Relaxed structures: Si7C3Ge4

Biaxial strain was applied to Si7C3Ge4 in the (0001) plane. Positive strain is tensile. Indices refer to the conventional cell of the ordered crystal (R3m). The atoms and the rest of the lattice relaxed, so that the only stress is the imposed one.

Si7C3Ge4 (R3m), relaxed in PBE (VASP):
{"group": "R3m", "cell": {"a": 3.566, "c": 62.829}, "sites": [["C", "3a", 0, 0, 0.3849], ["C", "3a", 0, 0, 0.6791], ["C", "3a", 0, 0, 0.9734], ["Ge", "3a", 0, 0, 0.0983], ["Ge", "3a", 0, 0, 0.2601], ["Ge", "3a", 0, 0, 0.5394], ["Ge", "3a", 0, 0, 0.8187], ["Si", "3a", 0, 0, 0.0036], ["Si", "3a", 0, 0, 0.1359], ["Si", "3a", 0, 0, 0.2983], ["Si", "3a", 0, 0, 0.4151], ["Si", "3a", 0, 0, 0.5773], ["Si", "3a", 0, 0, 0.7091], ["Si", "3a", 0, 0, 0.8566]]}

Si7C3Ge4 (R3m), -1% biaxial strain in the (0001) plane, relaxed in PBE (VASP):
{"group": "R3m", "cell": {"a": 3.53, "c": 63.218}, "sites": [["C", "3a", 0, 0, 0.3847], ["C", "3a", 0, 0, 0.6792], ["C", "3a", 0, 0, 0.9736], ["Ge", "3a", 0, 0, 0.0983], ["Ge", "3a", 0, 0, 0.2605], ["Ge", "3a", 0, 0, 0.5397], ["Ge", "3a", 0, 0, 0.8188], ["Si", "3a", 0, 0, 0.0037], ["Si", "3a", 0, 0, 0.1356], ["Si", "3a", 0, 0, 0.2985], ["Si", "3a", 0, 0, 0.4147], ["Si", "3a", 0, 0, 0.5772], ["Si", "3a", 0, 0, 0.709], ["Si", "3a", 0, 0, 0.8564]]}

Si7C3Ge4 (R3m), -2% biaxial strain in the (0001) plane, relaxed in PBE (VASP):
{"group": "R3m", "cell": {"a": 3.494, "c": 63.537}, "sites": [["C", "3a", 0, 0, 0.0262], ["C", "3a", 0, 0, 0.3208], ["C", "3a", 0, 0, 0.6154], ["Ge", "3a", 0, 0, 0.1811], ["Ge", "3a", 0, 0, 0.4601], ["Ge", "3a", 0, 0, 0.7392], ["Ge", "3a", 0, 0, 0.9017], ["Si", "3a", 0, 0, 0.1438], ["Si", "3a", 0, 0, 0.2911], ["Si", "3a", 0, 0, 0.4228], ["Si", "3a", 0, 0, 0.5855], ["Si", "3a", 0, 0, 0.7014], ["Si", "3a", 0, 0, 0.8646], ["Si", "3a", 0, 0, 0.9962]]}

Si7C3Ge4 (R3m), -3% biaxial strain in the (0001) plane, relaxed in PBE (VASP):
{"group": "R3m", "cell": {"a": 3.459, "c": 63.933}, "sites": [["C", "3a", 0, 0, 0.3844], ["C", "3a", 0, 0, 0.6792], ["C", "3a", 0, 0, 0.974], ["Ge", "3a", 0, 0, 0.0982], ["Ge", "3a", 0, 0, 0.2613], ["Ge", "3a", 0, 0, 0.5401], ["Ge", "3a", 0, 0, 0.819], ["Si", "3a", 0, 0, 0.0038], ["Si", "3a", 0, 0, 0.135], ["Si", "3a", 0, 0, 0.2989], ["Si", "3a", 0, 0, 0.4141], ["Si", "3a", 0, 0, 0.5772], ["Si", "3a", 0, 0, 0.7088], ["Si", "3a", 0, 0, 0.856]]}

Si7C3Ge4 (R3m), -3% biaxial strain in the (0001) plane, other dimensions held, relaxed in PBE (VASP):
{"group": "R3m", "cell": {"a": 3.459, "c": 62.829}, "sites": [["C", "3a", 0, 0, 0.3844], ["C", "3a", 0, 0, 0.679], ["C", "3a", 0, 0, 0.9737], ["Ge", "3a", 0, 0, 0.0983], ["Ge", "3a", 0, 0, 0.2611], ["Ge", "3a", 0, 0, 0.5401], ["Ge", "3a", 0, 0, 0.819], ["Si", "3a", 0, 0, 0.0038], ["Si", "3a", 0, 0, 0.1353], ["Si", "3a", 0, 0, 0.2988], ["Si", "3a", 0, 0, 0.4143], ["Si", "3a", 0, 0, 0.5772], ["Si", "3a", 0, 0, 0.7089], ["Si", "3a", 0, 0, 0.8562]]}
